Relaxed structures: MgBe2Zn2S5

In MgBe2Zn2S5, every S atom was replaced by Se or Te. Each began in the structure of MgBe2Zn2S5, and the atoms and the lattice relaxed within its symmetry.

MgBe2Zn2S5 (R3m), relaxed in PBEsol+D3(BJ) (VASP):
{"group": "R3m", "cell": {"a": 3.634, "c": 45.389}, "sites": [["Be", "3a", 0, 0, 0.0026], ["Be", "3a", 0, 0, 0.3952], ["Mg", "3a", 0, 0, 0.7969], ["S", "3a", 0, 0, 0.0482], ["S", "3a", 0, 0, 0.2528], ["S", "3a", 0, 0, 0.4407], ["S", "3a", 0, 0, 0.6557], ["S", "3a", 0, 0, 0.8499], ["Zn", "3a", 0, 0, 0.2027], ["Zn", "3a", 0, 0, 0.6053]]}

MgBe2Zn2Se5 (R3m), relaxed in PBEsol (our DFT code):
{"group": "R3m", "cell": {"a": 3.869, "c": 48.188}, "sites": [["Be", "3a", 0, 0, 0.0022], ["Be", "3a", 0, 0, 0.3954], ["Mg", "3a", 0, 0, 0.7972], ["Se", "3a", 0, 0, 0.0482], ["Se", "3a", 0, 0, 0.2528], ["Se", "3a", 0, 0, 0.4413], ["Se", "3a", 0, 0, 0.6552], ["Se", "3a", 0, 0, 0.8503], ["Zn", "3a", 0, 0, 0.2026], ["Zn", "3a", 0, 0, 0.6048]]}

MgBe2Zn2Se5 (R3m), relaxed in PBEsol+D3(BJ) (VASP):
{"group": "R3m", "cell": {"a": 3.828, "c": 47.809}, "sites": [["Be", "3a", 0, 0, 0.6047], ["Be", "3a", 0, 0, 0.9978], ["Mg", "3a", 0, 0, 0.2028], ["Se", "3a", 0, 0, 0.1499], ["Se", "3a", 0, 0, 0.3447], ["Se", "3a", 0, 0, 0.5589], ["Se", "3a", 0, 0, 0.7473], ["Se", "3a", 0, 0, 0.9518], ["Zn", "3a", 0, 0, 0.395], ["Zn", "3a", 0, 0, 0.7973]]}

MgBe2Zn2Te5 (R3m), relaxed in PBEsol (our DFT code):
{"group": "R3m", "cell": {"a": 4.192, "c": 52.243}, "sites": [["Be", "3a", 0, 0, 0.0015], ["Be", "3a", 0, 0, 0.3954], ["Mg", "3a", 0, 0, 0.798], ["Te", "3a", 0, 0, 0.048], ["Te", "3a", 0, 0, 0.2528], ["Te", "3a", 0, 0, 0.4417], ["Te", "3a", 0, 0, 0.6543], ["Te", "3a", 0, 0, 0.8512], ["Zn", "3a", 0, 0, 0.2029], ["Zn", "3a", 0, 0, 0.6042]]}

MgBe2Zn2Te5 (R3m), relaxed in PBEsol+D3(BJ) (VASP):
{"group": "R3m", "cell": {"a": 4.139, "c": 51.738}, "sites": [["Be", "3a", 0, 0, 0.6048], ["Be", "3a", 0, 0, 0.9986], ["Mg", "3a", 0, 0, 0.2018], ["Te", "3a", 0, 0, 0.1489], ["Te", "3a", 0, 0, 0.3456], ["Te", "3a", 0, 0, 0.5584], ["Te", "3a", 0, 0, 0.7472], ["Te", "3a", 0, 0, 0.952], ["Zn", "3a", 0, 0, 0.3956], ["Zn", "3a", 0, 0, 0.797]]}

MgBe2Zn2Se5 (R3m), held on the lattice of MgBe2Zn2S5, relaxed in r2SCAN (our DFT code):
{"group": "R3m", "cell": {"a": 3.695, "c": 45.89}, "sites": [["Be", "3a", 0, 0, 0.0021], ["Be", "3a", 0, 0, 0.395], ["Mg", "3a", 0, 0, 0.7973], ["Se", "3a", 0, 0, 0.0485], ["Se", "3a", 0, 0, 0.2527], ["Se", "3a", 0, 0, 0.4412], ["Se", "3a", 0, 0, 0.6558], ["Se", "3a", 0, 0, 0.8496], ["Zn", "3a", 0, 0, 0.2025], ["Zn", "3a", 0, 0, 0.6053]]}

MgBe2Zn2Se5 (R3m), held on the lattice of MgBe2Zn2S5, relaxed in PBEsol (our DFT code):
{"group": "R3m", "cell": {"a": 3.67, "c": 45.712}, "sites": [["Be", "3a", 0, 0, 0.002], ["Be", "3a", 0, 0, 0.3945], ["Mg", "3a", 0, 0, 0.7973], ["Se", "3a", 0, 0, 0.0484], ["Se", "3a", 0, 0, 0.2529], ["Se", "3a", 0, 0, 0.4406], ["Se", "3a", 0, 0, 0.6561], ["Se", "3a", 0, 0, 0.8498], ["Zn", "3a", 0, 0, 0.2028], ["Zn", "3a", 0, 0, 0.6057]]}

MgBe2Zn2Se5 (R3m), held on the lattice of MgBe2Zn2S5, relaxed in PBEsol+D3(BJ) (VASP):
{"group": "R3m", "cell": {"a": 3.634, "c": 45.389}, "sites": [["Be", "3a", 0, 0, 0.002], ["Be", "3a", 0, 0, 0.3943], ["Mg", "3a", 0, 0, 0.7973], ["Se", "3a", 0, 0, 0.0484], ["Se", "3a", 0, 0, 0.2529], ["Se", "3a", 0, 0, 0.4404], ["Se", "3a", 0, 0, 0.6563], ["Se", "3a", 0, 0, 0.8496], ["Zn", "3a", 0, 0, 0.2029], ["Zn", "3a", 0, 0, 0.606]]}
